BeTlSbCl6 (P3)

The starting structure is a calculated one from the Alexandria database (agm005099964).

The geometry is from r2SCAN+rVV10 (VASP, 450 eV cutoff) under symmetry constraints. Single-point runs followed with the hybrid HSE06 (VASP) and r2SCAN (VASP). Values from rev-vdW-DF2 (VASP) follow a separate relaxation.

Computing times, on virtual CPUs of a shared Intel Xeon server
Method | k-points | One run
r2SCAN+rVV10 (VASP) | 4×4×4 | 3 min on 12 CPUs
rev-vdW-DF2 (VASP) | 4×4×4 | 1.9 min on 4 CPUs
r2SCAN (VASP) | 4×4×4 | 2.3 min on 2 CPUs
HSE12s (VASP) | 3×3×3 | 8.9 min on 6 CPUs
HSE06 (VASP) | 3×3×3 | 9.1 min on 6 CPUs
One run is the wall time to compute the 9-atom cell from scratch, at fixed geometry with those k-points, plus any analysis of its bands, orbitals and charges, which differs between methods. Semilocal runs correct the energies, forces and stresses of HSE12s (VASP) and HSE06 (VASP) for a coarse k-mesh, and a single run's time leaves them out.

Spin-orbit coupling is left out of the properties listed below, though the crystal holds Sb and Tl. The HSE06 k-mesh is coarse, which can put its gap about 0.05 eV off.

The crystal is trigonal (P3). Its primitive cell in extended XYZ format, in Å:
9
Lattice="6.8204 0 0 -3.4102 5.9066 0 0 0 6.0748" pbc="T T T"
Be 0 3.938 1.647
Cl -1.845 4.519 1.627
Cl 0.419 2.05 1.627
Cl 1.425 5.245 1.627
Cl 3.145 0.038 4.589
Cl 5.215 2.704 4.589
Cl 1.871 3.164 4.589
Sb 3.41 1.969 3.199
Tl 0 0 5.25

Be has 3 Cl at 1.93 Å; Tl has 6 Cl at 3.21 to 3.22 Å; Sb has 3 Cl at 2.39 Å.

Band gap (eV): r2SCAN+rVV10 gives 4.03, HSE06 gives 4.75, rev-vdW-DF2 gives 3.55, r2SCAN gives 4.06
Formation energy (eV/atom): r2SCAN+rVV10 gives −1.282, rev-vdW-DF2 gives −1.202
Volume per atom (Å³): r2SCAN+rVV10 gives 27.19, rev-vdW-DF2 gives 28.14
Harmonic-mean electron mass (m_e): HSE06 gives 1.326, rev-vdW-DF2 gives 1.692, r2SCAN gives 1.441
Harmonic-mean hole mass (m_e): r2SCAN+rVV10 gives 6.12, HSE06 gives 2.13, r2SCAN gives 6.29

In r2SCAN+rVV10 the gap is indirect; the valence edge is mainly Cl p; the conduction edge is mainly Sb p and Cl p.